Relaxed structures: Ir8Pt

Films of Ir8Pt with (101) faces were cut to different thicknesses. Each has the bulk's composition, and bare surfaces. Indices refer to the conventional cell of the ordered crystal (I4/mmm). On the cubic axes of the simpler crystal in which Ir and Pt aren't told apart, (101) is of the type {311}. The in-plane lattice was held at the bulk's, and all atoms relaxed.

The (101) surface of Ir8Pt (I4/mmm), 3.5 Å film, relaxed in r2SCAN:
9
Lattice="6.0976 0.0003 0 -0.6084 6.0671 0 0 0 15.3319" pbc="T T F"
Ir 1.133 0.826 6.659
Ir 2.953 2.845 6.663
Ir 4.781 4.858 6.659
Pt 4.88 1.102 7.666
Ir 0.657 3.173 7.666
Ir 2.398 5.097 7.666
Ir 2.53 1.377 8.673
Ir 4.371 3.413 8.673
Ir 0.101 5.425 8.669

The (101) surface of Ir8Pt (I4/mmm), 3.5 Å film, relaxed in PBEsol:
9
Lattice="6.0733 0 0 -0.6063 6.043 0 0 0 15.3319" pbc="T T F"
Ir 1.14 0.812 6.65
Ir 4.773 4.828 6.65
Ir 2.947 2.829 6.652
Pt 4.861 1.097 7.666
Ir 0.647 3.152 7.666
Ir 2.395 5.085 7.666
Ir 2.508 1.382 8.682
Ir 4.342 3.409 8.682
Ir 0.095 5.408 8.68

The (101) surface of Ir8Pt (I4/mmm), 6.9 Å film, relaxed in r2SCAN:
18
Lattice="6.0976 0.0003 0 -0.6084 6.0671 0 0 0 18.804" pbc="T T F"
Ir 1.188 0.75 6.731
Ir 2.986 2.815 6.716
Ir 4.861 4.81 6.731
Pt 4.83 1.147 7.5
Ir 0.604 3.155 7.575
Ir 2.41 5.151 7.575
Ir 2.456 1.455 8.873
Ir 4.286 3.478 8.873
Ir 0.025 5.494 8.9
Ir -0.011 1.849 9.931
Ir 1.812 3.877 9.904
Ir 3.648 5.894 9.931
Ir 1.841 0.149 11.229
Ir 5.525 4.221 11.229
Pt 3.713 2.158 11.304
Ir 5.557 0.489 12.087
Ir 1.257 2.554 12.073
Ir 3.074 4.561 12.073

The (101) surface of Ir8Pt (I4/mmm), 6.9 Å film, relaxed in PBEsol:
18
Lattice="6.0733 0 0 -0.6063 6.043 0 0 0 18.804" pbc="T T F"
Ir 1.189 0.744 6.724
Ir 2.979 2.799 6.712
Ir 4.846 4.786 6.724
Pt 4.814 1.139 7.52
Ir 0.603 3.139 7.59
Ir 2.404 5.129 7.59
Ir 2.443 1.451 8.874
Ir 4.267 3.468 8.874
Ir 0.022 5.475 8.896
Ir -0.007 1.84 9.93
Ir 1.808 3.859 9.908
Ir 3.636 5.866 9.93
Ir 1.833 0.152 11.213
Ir 5.499 4.204 11.213
Pt 3.695 2.152 11.284
Ir 5.53 0.492 12.092
Ir 1.247 2.547 12.08
Ir 3.057 4.548 12.08

The (101) surface of Ir8Pt (I4/mmm), 10.4 Å film, relaxed in r2SCAN:
27
Lattice="6.0976 0.0003 0 -0.6084 6.0671 0 0 0 22.276" pbc="T T F"
Ir 1.203 0.768 6.674
Ir 2.986 2.816 6.672
Ir 4.845 4.793 6.674
Pt 4.849 1.13 7.548
Ir 0.611 3.148 7.593
Ir 2.418 5.145 7.593
Ir 2.443 1.442 8.831
Ir 4.298 3.492 8.831
Ir 0.033 5.487 8.848
Ir 0.036 1.84 10.002
Ir 1.824 3.866 9.988
Ir 3.662 5.848 10.002
Ir 1.815 0.16 11.138
Pt 3.663 2.203 11.138
Ir 5.511 4.246 11.138
Ir 5.501 0.54 12.288
Ir 1.192 2.565 12.274
Ir 3.056 4.625 12.274
Ir 3.028 0.913 13.446
Ir 4.882 2.964 13.446
Ir 0.587 4.986 13.428
Ir 0.617 1.258 14.683
Pt 2.477 3.276 14.728
Ir 4.299 5.328 14.683
Ir 4.34 1.59 15.604
Ir 0.025 3.638 15.602
Ir 1.872 5.68 15.602

The (101) surface of Ir8Pt (I4/mmm), 10.4 Å film, relaxed in PBEsol:
27
Lattice="6.0733 0 0 -0.6063 6.043 0 0 0 22.276" pbc="T T F"
Ir 1.199 0.761 6.684
Ir 2.977 2.801 6.681
Ir 4.83 4.774 6.684
Pt 4.831 1.124 7.571
Ir 0.607 3.135 7.609
Ir 2.408 5.126 7.609
Ir 2.434 1.44 8.844
Ir 4.278 3.477 8.844
Ir 0.03 5.468 8.858
Ir 0.034 1.832 10
Ir 1.817 3.85 9.985
Ir 3.648 5.826 10
Ir 1.807 0.158 11.138
Pt 3.648 2.194 11.138
Ir 5.49 4.229 11.138
Ir 5.479 0.537 12.291
Ir 1.189 2.556 12.276
Ir 3.042 4.605 12.276
Ir 3.019 0.911 13.432
Ir 4.862 2.948 13.432
Ir 0.587 4.963 13.418
Ir 0.616 1.253 14.667
Pt 2.466 3.264 14.705
Ir 4.282 5.305 14.667
Ir 4.319 1.587 15.595
Ir 0.024 3.627 15.592
Ir 1.86 5.657 15.592

The (101) surface of Ir8Pt (I4/mmm), 13.9 Å film, relaxed in r2SCAN:
36
Lattice="6.0976 0.0003 0 -0.6084 6.0671 0 0 0 25.7481" pbc="T T F"
Ir 1.199 0.771 6.684
Ir 2.977 2.824 6.682
Ir 4.842 4.797 6.684
Pt 4.835 1.142 7.505
Ir 0.59 3.161 7.548
Ir 2.403 5.165 7.548
Ir 2.447 1.446 8.844
Ir 4.294 3.488 8.844
Ir 0.022 5.496 8.858
Ir 0.038 1.839 9.982
Ir 1.822 3.869 9.954
Ir 3.663 5.846 9.982
Ir 1.817 0.16 11.134
Pt 3.663 2.202 11.149
Ir 5.511 4.243 11.134
Ir 5.509 0.533 12.279
Ir 1.192 2.574 12.264
Ir 3.047 4.625 12.264
Ir 3.061 0.882 13.484
Ir 4.917 2.933 13.484
Ir 0.599 4.974 13.469
Ir 0.598 1.264 14.614
Pt 2.445 3.305 14.599
Ir 4.291 5.347 14.614
Ir 4.287 1.638 15.794
Ir -0.027 3.668 15.767
Ir 1.837 5.728 15.767
Ir 6.086 0.011 16.89
Ir 1.814 2.019 16.904
Ir 3.661 4.061 16.904
Ir 3.705 0.342 18.2
Ir 5.518 2.346 18.2
Pt 1.273 4.365 18.243
Ir 1.267 0.71 19.064
Ir 3.132 2.683 19.066
Ir 4.909 4.736 19.064

The (101) surface of Ir8Pt (I4/mmm), 13.9 Å film, relaxed in PBEsol:
36
Lattice="6.0733 0 0 -0.6063 6.043 0 0 0 25.7481" pbc="T T F"
Ir 1.197 0.761 6.697
Ir 2.97 2.808 6.693
Ir 4.829 4.776 6.697
Pt 4.819 1.135 7.539
Ir 0.591 3.145 7.578
Ir 2.397 5.141 7.578
Ir 2.437 1.444 8.861
Ir 4.274 3.474 8.861
Ir 0.021 5.476 8.871
Ir 0.035 1.83 9.987
Ir 1.816 3.852 9.962
Ir 3.649 5.825 9.987
Ir 1.811 0.16 11.142
Ir 5.488 4.225 11.142
Pt 3.65 2.192 11.157
Ir 5.487 0.53 12.284
Ir 1.188 2.563 12.268
Ir 3.035 4.605 12.268
Ir 3.049 0.88 13.48
Ir 4.895 2.922 13.48
Ir 0.597 4.954 13.464
Ir 0.596 1.26 14.606
Pt 2.434 3.293 14.591
Ir 4.273 5.325 14.606
Ir 4.268 1.633 15.786
Ir -0.025 3.655 15.761
Ir 1.828 5.703 15.761
Ir 6.063 0.009 16.877
Ir 1.81 2.011 16.887
Ir 3.647 4.041 16.887
Ir 3.687 0.344 18.17
Ir 5.493 2.34 18.17
Pt 1.265 4.35 18.209
Ir 1.255 0.709 19.051
Ir 3.114 2.677 19.055
Ir 4.887 4.724 19.051
